Orthorhombic NaLiSe from first principles

NaLiSe was modelled from NaAgS (Cmme) by replacing S by Se, then replacing Ag by Li.

How was it computed?
PBEsol: plane-wave DFT (VASP), gave the structure
HSE06: hybrid DFT (VASP), at the PBEsol geometry
MACE-MPA-0: machine-learned potential, relaxed for itself

Computing times, on virtual CPUs of a shared Intel Xeon server
Method | k-points | One run
PBEsol (VASP) | 7×7×7 | 91 s on 1 CPU
HSE06 (VASP) | 4×4×4 | 96 s on 16 CPUs
MACE-MPA-0 | n/a | under 1 s on 1 CPU
One run is the wall time to compute the 6-atom cell from scratch, at fixed geometry with those k-points, plus any analysis of its bands, orbitals and charges, which differs between methods.

The cell's proportions changed by 38% as it relaxed. A machine-learned potential finds that this structure, once disturbed, distorts and gains at least 114 meV per atom.

Where are the atoms?
The crystal is orthorhombic (Cmme). Its primitive cell in fractional coordinates:
a, b, c = 4.854, 4.854, 6.53 Å; α, β, γ = 90°, 90°, 91.01°
Na 0.75 0.75 0
Na 0.25 0.25 0
Se 0.25 0.75 0.2403
Se 0.75 0.25 0.7597
Li 0.5 0 0.5
Li 0 0.5 0.5

What does the calculation predict?
Property | PBEsol | HSE06 | MACE-MPA-0
Band gap (eV) | 1.88 | 2.88 | n/a
Formation energy (eV/atom) | −0.989 | n/a | −1.030
Volume per atom (Å³) | 25.64 | n/a | 26.41
Bulk modulus (GPa) | 21 | n/a | 25
Harmonic-mean electron mass (m_e) | 0.269 | n/a | n/a
Harmonic-mean hole mass (m_e) | 0.69 | n/a | n/a
Shear modulus (GPa) | 8 | n/a | 9
Debye temperature from elasticity (K) | 207 | n/a | 224

In PBEsol the gap is direct; the valence edge is mainly Se p; the conduction edge is mainly Se s and Na s. Local-orbital LDA in the program SIESTA has no result, as it relaxes the parent to another structure.

What is known of its stability?
At 0 K, MACE-MPA-0 finds it unstable, with imaginary vibration at the zone centre (down to 119i cm⁻¹).